Relaxed structures: Al2VO5

Films of Al2VO5 with (001) faces were cut to different thicknesses. Each has the bulk's composition, and bare surfaces. Indices refer to the conventional cell of the ordered crystal (Cmcm). The in-plane lattice was held at the bulk's, and all atoms relaxed.

The (001) surface of Al2VO5 (Cmcm), 4.8 Å film, spin-polarized, relaxed in r2SCAN:
8
Lattice="3.5427 0 0 -1.7714 4.6633 0 0 0 16.6891" pbc="T T F"
O 0 2.988 6.575
Al 1.771 3.371 6.781
O 0 0.402 7.056
V 0 1.577 8.345
O 1.771 2.394 8.345
O 0 0.402 9.633
Al 1.771 3.371 9.908
O 0 2.988 10.114

The (001) surface of Al2VO5 (Cmcm), 4.8 Å film, spin-polarized, relaxed in PBEsol:
8
Lattice="3.5722 0 0 -1.7861 4.6658 0 0 0 16.6891" pbc="T T F"
O 0 3.004 6.595
Al 1.786 3.373 6.796
O 0 0.419 7.036
V 0 1.568 8.345
O 1.786 2.34 8.345
O 0 0.419 9.653
Al 1.786 3.373 9.893
O 0 3.004 10.094

The (001) surface of Al2VO5 (Cmcm), 9.6 Å film, spin-polarized, relaxed in r2SCAN:
16
Lattice="3.5427 0 0 -1.7714 4.6633 0 0 0 21.4713" pbc="T T F"
O 0 1.17 6.892
O 0 3.886 7.411
Al 1.771 4.286 7.744
V 0 2.197 8.21
O 1.771 2.65 8.569
O 0 0.387 9.449
O 0 2.986 10.205
Al 1.771 3.368 10.399
Al 0 1.296 11.073
O 1.771 1.678 11.266
O 1.771 4.276 12.023
O 0 2.013 12.903
V 1.771 2.466 13.261
Al 0 0.377 13.728
O 1.771 0.778 14.06
O 1.771 3.493 14.579

The (001) surface of Al2VO5 (Cmcm), 9.6 Å film, spin-polarized, relaxed in PBEsol:
16
Lattice="3.5722 0 0 -1.7861 4.6658 0 0 0 21.4713" pbc="T T F"
O 0 1.178 6.896
O 0 3.885 7.423
Al 1.786 4.289 7.744
V 0 2.202 8.225
O 1.786 2.642 8.56
O 0 0.389 9.452
O 0 2.984 10.2
Al 1.786 3.369 10.393
Al 0 1.297 11.078
O 1.786 1.682 11.271
O 1.786 4.277 12.02
O 0 2.024 12.912
V 1.786 2.464 13.247
Al 0 0.377 13.727
O 1.786 0.781 14.048
O 1.786 3.488 14.575
